Relaxed structures: ZrPt2Si2

One point defect at a time was put into ZrPt2Si2: Zr-on-Pt antisite (5-fold site); Si interstitial; Zr interstitial. The perfect cell has 40 atoms. Its lattice was held, and the atoms relaxed.

ZrPt2Si2 (P4/nmm), relaxed in PBEsol:
{"group": "P4/nmm", "origin": 2, "cell": {"a": 3.88, "c": 10.581}, "sites": [["Pt", "2a", 0.25, 0.75, 0], ["Pt", "2c", 0.25, 0.25, 0.6374], ["Si", "2b", 0.25, 0.75, 0.5], ["Si", "2c", 0.25, 0.25, 0.8572], ["Zr", "2c", 0.25, 0.25, 0.2295]]}

A neutral Zr-on-Pt antisite (5-fold site) in ZrPt2Si2 (P4/nmm), 40-atom cell, relaxed in PBEsol:
40
Lattice="0 7.759 0 -7.759 0 0 3.8795 3.8795 10.5807" pbc="T T T"
Pt -1.921 1.944 0.007
Pt -0.007 3.891 0.035
Pt -5.822 5.815 0.025
Pt -3.869 7.766 0.049
Pt -5.821 1.934 0.066
Pt 0.001 7.761 0.1
Si -3.852 1.985 1.474
Si -3.866 5.829 1.493
Si -0.013 1.97 1.559
Si 0.001 5.848 1.554
Zr -5.831 3.882 2.381
Zr -1.909 3.974 2.407
Zr -1.934 7.857 2.427
Zr -5.813 7.821 2.575
Pt -3.798 2.214 3.756
Pt -3.79 5.91 3.814
Pt -0.014 2.002 3.881
Pt -0.119 5.964 3.886
Si -5.836 5.158 4.65
Si -3.743 7.99 4.935
Si -1.941 1.986 5.321
Si -0.05 3.898 5.344
Si -5.757 9.649 5.297
Si -3.815 3.956 5.39
Si -1.979 5.83 5.409
Si -0.147 7.877 5.435
Zr 2.147 7.085 6.373
Pt -1.921 3.854 6.84
Pt 1.939 3.964 6.767
Pt -2.209 7.779 6.793
Zr 0.052 9.631 8.078
Zr -0.074 5.819 8.198
Zr -3.944 9.712 8.176
Zr -3.806 5.718 8.351
Si 1.969 7.702 8.921
Si -1.918 3.829 9.147
Si 1.922 3.88 9.099
Si -1.963 7.774 9.114
Pt 0.023 7.77 10.513
Pt 1.951 9.693 10.543

A neutral Zr-on-Pt antisite (5-fold site) in ZrPt2Si2 (P4/nmm), 40-atom cell, relaxed in r2SCAN:
40
Lattice="0 7.8061 0 -7.8061 0 0 3.9031 3.9031 10.5922" pbc="T T T"
Pt -1.931 1.952 0.007
Pt -5.857 5.854 0.02
Pt -3.891 7.811 0.044
Pt -5.856 1.941 0.069
Pt -0.004 3.914 0.051
Pt 0.003 7.807 0.101
Si -3.871 1.993 1.467
Si -3.891 5.87 1.493
Si -0.013 1.982 1.557
Si 0.004 5.881 1.551
Zr -5.855 3.905 2.395
Zr -1.93 4 2.409
Zr -1.94 7.894 2.417
Zr -5.85 7.869 2.555
Pt -3.809 2.203 3.758
Pt -3.817 5.966 3.822
Pt -0.015 2.015 3.886
Pt -0.111 5.993 3.893
Si -5.865 5.191 4.667
Si -3.78 8.045 4.975
Si -1.951 2.001 5.326
Si -0.042 3.922 5.347
Si -5.789 9.711 5.285
Si -3.838 3.976 5.363
Si -1.99 5.872 5.4
Si -0.166 7.928 5.423
Zr 2.124 7.138 6.384
Pt -1.937 3.887 6.829
Pt 1.961 3.973 6.769
Pt -2.21 7.83 6.798
Zr 0.047 9.695 8.105
Zr -0.079 5.849 8.225
Zr -3.959 9.767 8.199
Zr -3.831 5.759 8.366
Si 1.978 7.748 8.95
Si 1.937 3.9 9.11
Si -1.976 7.819 9.134
Si -1.931 3.853 9.15
Pt 0.02 7.818 10.536
Pt 1.963 9.751 10.554

A neutral Si interstitial in ZrPt2Si2 (P4/nmm), 40-atom cell, relaxed in PBEsol:
41
Lattice="0 7.759 0 -7.759 0 0 3.8795 3.8795 10.5807" pbc="T T T"
Pt 0.004 3.951 0.025
Pt 0.004 0.085 0.069
Pt -5.84 5.887 0.151
Pt -1.911 5.887 0.151
Si -3.875 2.044 1.436
Si 0.004 2.043 1.498
Si -3.875 5.878 1.523
Si 0.004 5.905 1.672
Zr -5.689 7.935 2.329
Zr -2.062 7.935 2.329
Zr -5.755 3.878 2.376
Zr -1.996 3.878 2.376
Pt -3.875 2.023 3.78
Pt 0.004 2.046 3.835
Pt -3.875 5.885 3.835
Si 0.004 7.309 3.842
Pt 0.004 4.992 3.978
Si -3.875 7.801 5.232
Si -5.71 1.996 5.321
Si -2.041 1.996 5.321
Si -3.875 3.974 5.262
Si -1.918 5.834 5.323
Si 1.926 5.834 5.323
Si 0.004 3.503 5.809
Si 0.004 8.333 5.913
Pt -2.064 3.907 6.837
Pt 2.072 3.907 6.837
Pt -2.058 7.78 6.806
Pt 2.066 7.78 6.806
Zr 0.004 5.892 8.119
Zr -3.875 5.865 8.195
Zr 0.004 9.778 8.236
Zr -3.875 9.743 8.259
Si -1.975 3.917 9.131
Si 1.983 3.917 9.131
Si -1.962 7.851 9.108
Si 1.97 7.851 9.108
Pt 0.004 3.944 10.486
Pt -1.932 5.89 10.543
Pt 1.94 5.89 10.543
Pt 0.004 7.841 10.515

A neutral Si interstitial in ZrPt2Si2 (P4/nmm), 40-atom cell, relaxed in r2SCAN:
41
Lattice="0 7.8061 0 -7.8061 0 0 3.9031 3.9031 10.5922" pbc="T T T"
Pt -7.802 3.941 0
Pt -5.845 5.898 0.078
Pt -1.952 5.898 0.078
Pt 0.004 7.85 0.15
Si -3.899 2.023 1.478
Si 0.004 2.045 1.504
Si 0.004 5.845 1.537
Si -3.899 5.872 1.512
Zr -5.715 7.902 2.349
Zr -2.083 7.902 2.349
Zr -5.786 3.904 2.382
Zr -2.012 3.904 2.382
Pt -3.899 2.016 3.839
Pt 0.004 2.163 3.851
Pt 0.004 5.304 3.867
Pt -3.899 5.892 3.852
Si 0.004 7.577 3.887
Si -3.899 3.979 5.316
Si -1.936 5.857 5.34
Si 1.944 5.857 5.34
Si -3.899 7.831 5.255
Si -5.78 2.023 5.368
Si -2.018 2.023 5.368
Si 0.004 3.776 5.656
Si 0.004 8.371 5.961
Pt -2.029 3.928 6.844
Pt 2.037 3.928 6.844
Pt -2.074 7.806 6.816
Pt 2.082 7.806 6.816
Zr -3.899 5.874 8.216
Zr 0.004 5.904 8.156
Zr 0.004 9.827 8.235
Zr -3.899 9.805 8.251
Si -1.97 7.862 9.121
Si 1.978 7.862 9.121
Si -1.999 3.935 9.151
Si 2.007 3.935 9.151
Pt 0.004 3.956 10.484
Pt 0.004 7.844 10.527
Pt -1.942 5.896 10.587
Pt 1.951 5.896 10.587

A neutral Zr interstitial in ZrPt2Si2 (P4/nmm), 40-atom cell, relaxed in PBEsol:
41
Lattice="0 7.759 0 -7.759 0 0 3.8795 3.8795 10.5807" pbc="T T T"
Pt -1.907 1.918 0.046
Pt -0.008 3.84 0.042
Pt -5.861 1.916 0.108
Si -3.88 5.76 1.321
Si -3.863 1.913 1.447
Si 0.002 5.8 1.446
Si -0.014 1.812 1.751
Zr -2.047 7.611 2.19
Zr -5.732 3.903 2.29
Zr -1.967 3.892 2.303
Zr -5.723 7.664 2.288
Pt -3.884 5.794 3.632
Pt -3.763 1.943 3.767
Pt 0.01 5.887 3.756
Pt 0.108 3.241 3.978
Zr -0.16 8.545 4.281
Si -3.88 3.901 5.134
Si -5.69 5.868 5.129
Si -2.065 5.918 5.106
Si -5.737 2.033 5.215
Si -3.855 7.78 5.152
Si -2.002 2.149 5.462
Si -0.035 4.445 5.936
Si 0.006 6.838 6.13
Pt 2.109 3.952 6.737
Pt -2.026 7.819 6.721
Pt 2.027 7.826 6.671
Pt -2.164 4.08 6.802
Zr -0.003 9.734 7.985
Zr -3.879 9.705 8.122
Zr -3.906 5.901 8.213
Zr -0.005 5.73 8.36
Si 1.987 3.875 9.041
Si -1.986 7.728 9.044
Si 1.971 7.744 9.002
Si -1.996 3.888 9.084
Pt 0.004 7.72 10.428
Pt 1.947 9.658 10.443
Pt -1.955 9.663 10.471
Pt -3.892 11.601 10.534
Pt 0.002 11.594 10.463
